Relaxed structures: Pd2Al3

In Pd2Al3, one Al atom in 27 (11-fold site) was replaced by Ni, As or Tl. All runs used one cell of 45 atoms, in which the atoms and the lattice relaxed.

Pd2Al3 (P-3m1), relaxed in HSEsol:
{"group": "P-3m1", "cell": {"a": 4.189, "c": 5.13}, "sites": [["Al", "1a", 0, 0, 0], ["Al", "2d", "1/3", "2/3", 0.3547], ["Pd", "2d", "1/3", "2/3", 0.8455]]}

Ni substituting for Al (11-fold site) in Pd2Al3 (P-3m1), 1 in 27, relaxed in r2SCAN:
{"group": "R3m", "cell": {"a": 12.606, "c": 15.521}, "sites": [["Al", "3a", 0, 0, 0.0084], ["Al", "3a", 0, 0, 0.3407], ["Al", "9b", 0.109, 0.2179, 0.5643], ["Al", "9b", 0.1103, 0.5552, 0.5568], ["Al", "9b", 0.1103, 0.5552, 0.8862], ["Al", "9b", 0.207, 0.1035, 0.7666], ["Al", "9b", 0.2209, 0.4418, 0.7702], ["Al", "9b", 0.2212, 0.1106, 0.4367], ["Al", "18c", 0.0008, 0.3323, 0.3402], ["Ni", "3a", 0, 0, 0.6755], ["Pd", "3a", 0, 0, 0.1695], ["Pd", "3a", 0, 0, 0.5029], ["Pd", "3a", 0, 0, 0.8433], ["Pd", "9b", 0.2201, 0.4402, 0.2721], ["Pd", "9b", 0.2211, 0.1105, 0.274], ["Pd", "9b", 0.2214, 0.4428, 0.6081], ["Pd", "18c", 0.0028, 0.3344, 0.5021]]}

Ni substituting for Al (11-fold site) in Pd2Al3 (P-3m1), 1 in 27, relaxed in PBEsol:
{"group": "R3m", "cell": {"a": 12.571, "c": 15.484}, "sites": [["Al", "3a", 0, 0, 0.0087], ["Al", "3a", 0, 0, 0.3408], ["Al", "9b", 0.1085, 0.217, 0.5667], ["Al", "9b", 0.1102, 0.5551, 0.5569], ["Al", "9b", 0.1106, 0.5553, 0.8849], ["Al", "9b", 0.2054, 0.1027, 0.7659], ["Al", "9b", 0.2205, 0.441, 0.77], ["Al", "9b", 0.2206, 0.1103, 0.4366], ["Al", "18c", 0.0006, 0.3317, 0.3404], ["Ni", "3a", 0, 0, 0.6755], ["Pd", "3a", 0, 0, 0.1697], ["Pd", "3a", 0, 0, 0.5035], ["Pd", "3a", 0, 0, 0.8441], ["Pd", "9b", 0.2195, 0.439, 0.2714], ["Pd", "9b", 0.2209, 0.1104, 0.2735], ["Pd", "9b", 0.2213, 0.4426, 0.6078], ["Pd", "18c", 0.0035, 0.3343, 0.5024]]}

Ni substituting for Al (11-fold site) in Pd2Al3 (P-3m1), 1 in 27, relaxed in HSEsol:
{"group": "R3m", "cell": {"a": 12.514, "c": 15.435}, "sites": [["Al", "3a", 0, 0, 0.0093], ["Al", "3a", 0, 0, 0.3405], ["Al", "9b", 0.1076, 0.2152, 0.57], ["Al", "9b", 0.1102, 0.5551, 0.5571], ["Al", "9b", 0.1111, 0.2221, 0.2165], ["Al", "9b", 0.2015, 0.1007, 0.7648], ["Al", "9b", 0.2199, 0.4399, 0.7699], ["Al", "9b", 0.2204, 0.1102, 0.4365], ["Al", "18c", 0.0005, 0.3314, 0.3405], ["Ni", "3a", 0, 0, 0.6758], ["Pd", "3a", 0, 0, 0.1699], ["Pd", "3a", 0, 0, 0.5035], ["Pd", "3a", 0, 0, 0.8464], ["Pd", "9b", 0.2183, 0.4365, 0.2705], ["Pd", "9b", 0.2209, 0.1104, 0.273], ["Pd", "9b", 0.221, 0.442, 0.6076], ["Pd", "18c", 0.0042, 0.3345, 0.5024]]}

Ni substituting for Al (11-fold site) in Pd2Al3 (P-3m1), 1 in 27, relaxed in HSE06:
{"group": "R3m", "cell": {"a": 12.593, "c": 15.543}, "sites": [["Al", "3a", 0, 0, 0.0093], ["Al", "3a", 0, 0, 0.3405], ["Al", "9b", 0.1074, 0.2148, 0.5706], ["Al", "9b", 0.1102, 0.5551, 0.5568], ["Al", "9b", 0.111, 0.222, 0.2164], ["Al", "9b", 0.2015, 0.1007, 0.7647], ["Al", "9b", 0.2199, 0.4398, 0.7699], ["Al", "9b", 0.2205, 0.1102, 0.4364], ["Al", "18c", 0.0003, 0.3314, 0.3405], ["Ni", "3a", 0, 0, 0.6759], ["Pd", "3a", 0, 0, 0.1696], ["Pd", "3a", 0, 0, 0.503], ["Pd", "3a", 0, 0, 0.8466], ["Pd", "9b", 0.2179, 0.4359, 0.2706], ["Pd", "9b", 0.2209, 0.4419, 0.608], ["Pd", "9b", 0.2209, 0.1105, 0.2733], ["Pd", "18c", 0.0043, 0.3345, 0.502]]}

As substituting for Al (11-fold site) in Pd2Al3 (P-3m1), 1 in 27, relaxed in r2SCAN:
{"group": "R3m", "cell": {"a": 12.678, "c": 15.468}, "sites": [["Al", "3a", 0, 0, 0.6604], ["Al", "3a", 0, 0, 0.9928], ["Al", "9b", 0.1065, 0.5533, 0.8954], ["Al", "9b", 0.1098, 0.5549, 0.2297], ["Al", "9b", 0.1107, 0.2214, 0.8956], ["Al", "9b", 0.2214, 0.4429, 0.1145], ["Al", "9b", 0.2219, 0.4437, 0.4431], ["Al", "9b", 0.2219, 0.4438, 0.7758], ["Al", "18c", 0.0011, 0.334, 0.66], ["As", "3a", 0, 0, 0.3236], ["Pd", "3a", 0, 0, 0.1604], ["Pd", "3a", 0, 0, 0.499], ["Pd", "3a", 0, 0, 0.8301], ["Pd", "9b", 0.1107, 0.2214, 0.3921], ["Pd", "9b", 0.1109, 0.2219, 0.7254], ["Pd", "9b", 0.1111, 0.2222, 0.059], ["Pd", "18c", 0.0001, 0.3333, 0.8303]]}

As substituting for Al (11-fold site) in Pd2Al3 (P-3m1), 1 in 27, relaxed in PBEsol:
{"group": "R3m", "cell": {"a": 12.644, "c": 15.432}, "sites": [["Al", "3a", 0, 0, 0.6602], ["Al", "3a", 0, 0, 0.9926], ["Al", "9b", 0.1068, 0.5534, 0.8956], ["Al", "9b", 0.11, 0.555, 0.2298], ["Al", "9b", 0.1108, 0.2215, 0.8958], ["Al", "9b", 0.2216, 0.4431, 0.1138], ["Al", "9b", 0.2219, 0.4438, 0.7762], ["Al", "9b", 0.2219, 0.4439, 0.4432], ["Al", "18c", 0.0011, 0.334, 0.6598], ["As", "3a", 0, 0, 0.3238], ["Pd", "3a", 0, 0, 0.1602], ["Pd", "3a", 0, 0, 0.4985], ["Pd", "3a", 0, 0, 0.8297], ["Pd", "9b", 0.1108, 0.2217, 0.3926], ["Pd", "9b", 0.1109, 0.2218, 0.7258], ["Pd", "9b", 0.111, 0.2221, 0.0594], ["Pd", "18c", 0.0001, 0.3332, 0.8299]]}

As substituting for Al (11-fold site) in Pd2Al3 (P-3m1), 1 in 27, relaxed in HSEsol:
{"group": "R3m", "cell": {"a": 12.596, "c": 15.348}, "sites": [["Al", "3a", 0, 0, 0.6602], ["Al", "3a", 0, 0, 0.993], ["Al", "9b", 0.1067, 0.5533, 0.8957], ["Al", "9b", 0.1098, 0.5549, 0.2298], ["Al", "9b", 0.1107, 0.2213, 0.8958], ["Al", "9b", 0.2215, 0.443, 0.1138], ["Al", "9b", 0.2218, 0.4436, 0.443], ["Al", "9b", 0.2219, 0.4438, 0.7759], ["Al", "18c", 0.0015, 0.3341, 0.6598], ["As", "3a", 0, 0, 0.3244], ["Pd", "3a", 0, 0, 0.161], ["Pd", "3a", 0, 0, 0.4979], ["Pd", "3a", 0, 0, 0.8294], ["Pd", "9b", 0.1103, 0.2206, 0.3926], ["Pd", "9b", 0.1109, 0.2218, 0.7262], ["Pd", "9b", 0.1109, 0.2219, 0.06], ["Pd", "18c", 0.0001, 0.3334, 0.1628]]}

As substituting for Al (11-fold site) in Pd2Al3 (P-3m1), 1 in 27, relaxed in HSE06:
{"group": "R3m", "cell": {"a": 12.678, "c": 15.448}, "sites": [["Al", "3a", 0, 0, 0.327], ["Al", "3a", 0, 0, 0.6595], ["Al", "9b", 0.1065, 0.5533, 0.5624], ["Al", "9b", 0.1098, 0.5549, 0.8966], ["Al", "9b", 0.1107, 0.2214, 0.5624], ["Al", "9b", 0.2215, 0.443, 0.7806], ["Al", "9b", 0.2218, 0.4436, 0.1096], ["Al", "9b", 0.2219, 0.4438, 0.4424], ["Al", "18c", 0.0015, 0.334, 0.3265], ["As", "3a", 0, 0, 0.9909], ["Pd", "3a", 0, 0, 0.1651], ["Pd", "3a", 0, 0, 0.4964], ["Pd", "3a", 0, 0, 0.8273], ["Pd", "9b", 0.1105, 0.221, 0.0591], ["Pd", "9b", 0.1109, 0.2218, 0.3927], ["Pd", "9b", 0.111, 0.222, 0.7263], ["Pd", "18c", 0, 0.3334, 0.4964]]}

Tl substituting for Al (11-fold site) in Pd2Al3 (P-3m1), 1 in 27, relaxed in r2SCAN:
{"group": "R3m", "cell": {"a": 12.69, "c": 15.584}, "sites": [["Al", "3a", 0, 0, 0.0098], ["Al", "3a", 0, 0, 0.3394], ["Al", "9b", 0.1101, 0.2203, 0.2212], ["Al", "9b", 0.1107, 0.5554, 0.5571], ["Al", "9b", 0.111, 0.2221, 0.5526], ["Al", "9b", 0.2188, 0.4377, 0.4389], ["Al", "9b", 0.2215, 0.4431, 0.771], ["Al", "9b", 0.2219, 0.4438, 0.1033], ["Al", "18c", 0, 0.3332, 0.0066], ["Pd", "3a", 0, 0, 0.1701], ["Pd", "3a", 0, 0, 0.4995], ["Pd", "3a", 0, 0, 0.8489], ["Pd", "9b", 0.2182, 0.4363, 0.272], ["Pd", "9b", 0.2209, 0.4418, 0.609], ["Pd", "9b", 0.2221, 0.4442, 0.9409], ["Pd", "18c", 0.0003, 0.3342, 0.5026], ["Tl", "3a", 0, 0, 0.6792]]}

Tl substituting for Al (11-fold site) in Pd2Al3 (P-3m1), 1 in 27, relaxed in PBEsol:
{"group": "R3m", "cell": {"a": 12.655, "c": 15.543}, "sites": [["Al", "3a", 0, 0, 0.0099], ["Al", "3a", 0, 0, 0.3395], ["Al", "9b", 0.1101, 0.2203, 0.221], ["Al", "9b", 0.1107, 0.5554, 0.5571], ["Al", "9b", 0.1109, 0.2218, 0.5531], ["Al", "9b", 0.2191, 0.4381, 0.4386], ["Al", "9b", 0.2215, 0.443, 0.7708], ["Al", "9b", 0.2219, 0.4439, 0.1032], ["Al", "18c", 0, 0.3335, 0.6734], ["Pd", "3a", 0, 0, 0.1704], ["Pd", "3a", 0, 0, 0.4999], ["Pd", "3a", 0, 0, 0.849], ["Pd", "9b", 0.2182, 0.4365, 0.2716], ["Pd", "9b", 0.2209, 0.4418, 0.6085], ["Pd", "9b", 0.2221, 0.4442, 0.9405], ["Pd", "18c", 0.0003, 0.3342, 0.503], ["Tl", "3a", 0, 0, 0.6793]]}

Tl substituting for Al (11-fold site) in Pd2Al3 (P-3m1), 1 in 27, relaxed in HSEsol:
{"group": "R3m", "cell": {"a": 12.605, "c": 15.475}, "sites": [["Al", "3a", 0, 0, 0.0098], ["Al", "3a", 0, 0, 0.3395], ["Al", "9b", 0.1102, 0.2205, 0.2211], ["Al", "9b", 0.1109, 0.5554, 0.5571], ["Al", "9b", 0.1109, 0.2218, 0.5533], ["Al", "9b", 0.2191, 0.4383, 0.4387], ["Al", "9b", 0.2215, 0.4429, 0.7708], ["Al", "9b", 0.2219, 0.4438, 0.1031], ["Al", "18c", 0, 0.3334, 0.6733], ["Pd", "3a", 0, 0, 0.1708], ["Pd", "3a", 0, 0, 0.5003], ["Pd", "3a", 0, 0, 0.8491], ["Pd", "9b", 0.2184, 0.4369, 0.2712], ["Pd", "9b", 0.2209, 0.4417, 0.6082], ["Pd", "9b", 0.2221, 0.4442, 0.9401], ["Pd", "18c", 0.0005, 0.3329, 0.8368], ["Tl", "3a", 0, 0, 0.6792]]}

Tl substituting for Al (11-fold site) in Pd2Al3 (P-3m1), 1 in 27, relaxed in HSE06:
{"group": "R3m", "cell": {"a": 12.687, "c": 15.577}, "sites": [["Al", "3a", 0, 0, 0.0099], ["Al", "3a", 0, 0, 0.3395], ["Al", "9b", 0.1102, 0.2204, 0.2211], ["Al", "9b", 0.1109, 0.5554, 0.557], ["Al", "9b", 0.1109, 0.2218, 0.553], ["Al", "9b", 0.2188, 0.4376, 0.4387], ["Al", "9b", 0.2215, 0.4429, 0.7708], ["Al", "9b", 0.2219, 0.4438, 0.1032], ["Al", "18c", 0.0001, 0.3333, 0.0067], ["Pd", "3a", 0, 0, 0.1705], ["Pd", "3a", 0, 0, 0.4999], ["Pd", "3a", 0, 0, 0.8493], ["Pd", "9b", 0.2182, 0.4365, 0.2715], ["Pd", "9b", 0.2208, 0.4416, 0.6085], ["Pd", "9b", 0.2221, 0.4442, 0.9404], ["Pd", "18c", 0.0004, 0.3343, 0.5031], ["Tl", "3a", 0, 0, 0.6795]]}
